Relaxed structures: SbNbSe4

In SbNbSe4, every Se atom was replaced by O or Te. Each began in the structure of SbNbSe4, and the atoms and the lattice relaxed within its symmetry.

SbNbO4 (Cmmm), unstable to distortion according to a learned potential, relaxed in LDA:
{"group": "Cmmm", "cell": {"a": 6.966, "b": 7.068, "c": 3.164}, "sites": [["Nb", "2a", 0, 0, 0], ["O", "4g", 0.222, 0.5, 0], ["O", "4j", 0, 0.1804, 0.5], ["Sb", "2c", 0, 0.5, 0.5]]}
